Relaxed structures: NbIr3

In NbIr3, one Ir atom in 24 was replaced by Mg, Ti or Zn. All runs used one cell of 32 atoms, in which the atoms and the lattice relaxed.

Mg substituting for Ir in NbIr3 (Pm-3m), 1 in 24, relaxed in r2SCAN:
{"group": "P4/mmm", "cell": {"a": 7.835, "c": 7.765}, "sites": [["Ir", "1b", 0, 0, 0.5], ["Ir", "1c", 0.5, 0.5, 0], ["Ir", "1d", 0.5, 0.5, 0.5], ["Ir", "2e", 0, 0.5, 0.5], ["Ir", "2f", 0, 0.5, 0], ["Ir", "8s", 0, 0.2518, 0.2513], ["Ir", "8t", 0.2504, 0.5, 0.2505], ["Mg", "1a", 0, 0, 0], ["Nb", "4j", 0.2551, 0.2551, 0], ["Nb", "4k", 0.2491, 0.2491, 0.5]]}

Mg substituting for Ir in NbIr3 (Pm-3m), 1 in 24, relaxed in PBEsol:
{"group": "P4/mmm", "cell": {"a": 7.796, "c": 7.736}, "sites": [["Ir", "1b", 0, 0, 0.5], ["Ir", "1c", 0.5, 0.5, 0], ["Ir", "1d", 0.5, 0.5, 0.5], ["Ir", "2e", 0, 0.5, 0.5], ["Ir", "2f", 0, 0.5, 0], ["Ir", "8s", 0, 0.2518, 0.2514], ["Ir", "8t", 0.2504, 0.5, 0.2504], ["Mg", "1a", 0, 0, 0], ["Nb", "4j", 0.2548, 0.2548, 0], ["Nb", "4k", 0.2492, 0.2492, 0.5]]}

Ti substituting for Ir in NbIr3 (Pm-3m), 1 in 24, relaxed in r2SCAN:
{"group": "P4/mmm", "cell": {"a": 7.836, "c": 7.763}, "sites": [["Ir", "1b", 0, 0, 0.5], ["Ir", "1c", 0.5, 0.5, 0], ["Ir", "1d", 0.5, 0.5, 0.5], ["Ir", "2e", 0, 0.5, 0.5], ["Ir", "2f", 0, 0.5, 0], ["Ir", "8s", 0, 0.2506, 0.2472], ["Ir", "8t", 0.2497, 0.5, 0.2515], ["Nb", "4j", 0.256, 0.256, 0], ["Nb", "4k", 0.249, 0.249, 0.5], ["Ti", "1a", 0, 0, 0]]}

Ti substituting for Ir in NbIr3 (Pm-3m), 1 in 24, relaxed in PBEsol:
{"group": "P4/mmm", "cell": {"a": 7.794, "c": 7.734}, "sites": [["Ir", "1b", 0, 0, 0.5], ["Ir", "1c", 0.5, 0.5, 0], ["Ir", "1d", 0.5, 0.5, 0.5], ["Ir", "2e", 0, 0.5, 0.5], ["Ir", "2f", 0, 0.5, 0], ["Ir", "8s", 0, 0.2506, 0.2477], ["Ir", "8t", 0.2497, 0.5, 0.2515], ["Nb", "4j", 0.2548, 0.2548, 0], ["Nb", "4k", 0.2492, 0.2492, 0.5], ["Ti", "1a", 0, 0, 0]]}

Zn substituting for Ir in NbIr3 (Pm-3m), 1 in 24, relaxed in r2SCAN:
{"group": "P4/mmm", "cell": {"a": 7.821, "c": 7.756}, "sites": [["Ir", "1b", 0, 0, 0.5], ["Ir", "1c", 0.5, 0.5, 0], ["Ir", "1d", 0.5, 0.5, 0.5], ["Ir", "2e", 0, 0.5, 0.5], ["Ir", "2f", 0, 0.5, 0], ["Ir", "8s", 0, 0.2508, 0.2505], ["Ir", "8t", 0.2506, 0.5, 0.2501], ["Nb", "4j", 0.2526, 0.2526, 0], ["Nb", "4k", 0.2497, 0.2497, 0.5], ["Zn", "1a", 0, 0, 0]]}

Zn substituting for Ir in NbIr3 (Pm-3m), 1 in 24, relaxed in PBEsol:
{"group": "P4/mmm", "cell": {"a": 7.782, "c": 7.725}, "sites": [["Ir", "1b", 0, 0, 0.5], ["Ir", "1c", 0.5, 0.5, 0], ["Ir", "1d", 0.5, 0.5, 0.5], ["Ir", "2e", 0, 0.5, 0.5], ["Ir", "2f", 0, 0.5, 0], ["Ir", "8s", 0, 0.2508, 0.2505], ["Ir", "8t", 0.2505, 0.5, 0.25], ["Nb", "4j", 0.2524, 0.2524, 0], ["Nb", "4k", 0.2498, 0.2498, 0.5], ["Zn", "1a", 0, 0, 0]]}
